Relaxed structures: MgO

In MgO, every O atom was replaced by S or Se. Each began in the structure of MgO, and the atoms and the lattice relaxed within its symmetry.

MgSe (Fm-3m), relaxed in PBE+D3(BJ) (ABINIT):
{"group": "Fm-3m", "cell": {"a": 5.421}, "sites": [["Mg", "4a", 0, 0, 0], ["Se", "4b", 0, 0, 0.5]]}
